Relaxed structures: ZrGeSi2O8

Biaxial strain was applied to ZrGeSi2O8 in the (100) plane. Positive strain is tensile. Indices refer to the conventional cell of the ordered crystal (P2/m). The atoms and the rest of the lattice relaxed, so that the only stress is the imposed one.

ZrGeSi2O8 (P2/m), -2% biaxial strain in the (100) plane, relaxed in PBE (Quantum ESPRESSO):
{"group": "P2/m", "cell": {"a": 4.562, "b": 2.832, "c": 8.821, "beta": 90.6}, "sites": [["Ge", "1a", 0, 0, 0], ["O", "2m", 0.3241, 0, 0.3292], ["O", "2m", 0.3265, 0, 0.8581], ["O", "2n", 0.1893, 0.5, 0.1028], ["O", "2n", 0.2244, 0.5, 0.619], ["Si", "2n", 0.4969, 0.5, 0.2358], ["Zr", "1c", 0, 0, 0.5]]}

ZrGeSi2O8 (P2/m), -1% biaxial strain in the (100) plane, relaxed in PBE (Quantum ESPRESSO):
{"group": "P2/m", "cell": {"a": 4.513, "b": 2.861, "c": 8.911, "beta": 90.74}, "sites": [["Ge", "1a", 0, 0, 0], ["O", "2m", 0.3205, 0, 0.3272], ["O", "2m", 0.3217, 0, 0.8559], ["O", "2n", 0.1938, 0.5, 0.1005], ["O", "2n", 0.2266, 0.5, 0.6172], ["Si", "2n", 0.497, 0.5, 0.2358], ["Zr", "1c", 0, 0, 0.5]]}

ZrGeSi2O8 (P2/m), +1% biaxial strain in the (100) plane, relaxed in PBE (Quantum ESPRESSO):
{"group": "P2/m", "cell": {"a": 4.421, "b": 2.919, "c": 9.091, "beta": 91.01}, "sites": [["Ge", "1a", 0, 0, 0], ["O", "2m", 0.3133, 0, 0.8524], ["O", "2m", 0.3152, 0, 0.3241], ["O", "2n", 0.2014, 0.5, 0.0972], ["O", "2n", 0.2288, 0.5, 0.6147], ["Si", "2n", 0.4976, 0.5, 0.2358], ["Zr", "1c", 0, 0, 0.5]]}

ZrGeSi2O8 (P2/m), +2% biaxial strain in the (100) plane, relaxed in PBE (Quantum ESPRESSO):
{"group": "P2/m", "cell": {"a": 4.377, "b": 2.947, "c": 9.181, "beta": 91.13}, "sites": [["Ge", "1a", 0, 0, 0], ["O", "2m", 0.3099, 0, 0.8512], ["O", "2m", 0.3135, 0, 0.3231], ["O", "2n", 0.2043, 0.5, 0.096], ["O", "2n", 0.2289, 0.5, 0.614], ["Si", "2n", 0.4979, 0.5, 0.2358], ["Zr", "1c", 0, 0, 0.5]]}

ZrGeSi2O8 (P2/m), +2% biaxial strain in the (100) plane, other dimensions held, relaxed in PBE (Quantum ESPRESSO):
{"group": "P2/m", "cell": {"a": 4.466, "b": 2.947, "c": 9.181, "beta": 90.89}, "sites": [["Ge", "1a", 0, 0, 0], ["O", "2m", 0.3139, 0, 0.852], ["O", "2m", 0.3174, 0, 0.3244], ["O", "2n", 0.2009, 0.5, 0.0971], ["O", "2n", 0.2264, 0.5, 0.6142], ["Si", "2n", 0.4981, 0.5, 0.2361], ["Zr", "1c", 0, 0, 0.5]]}
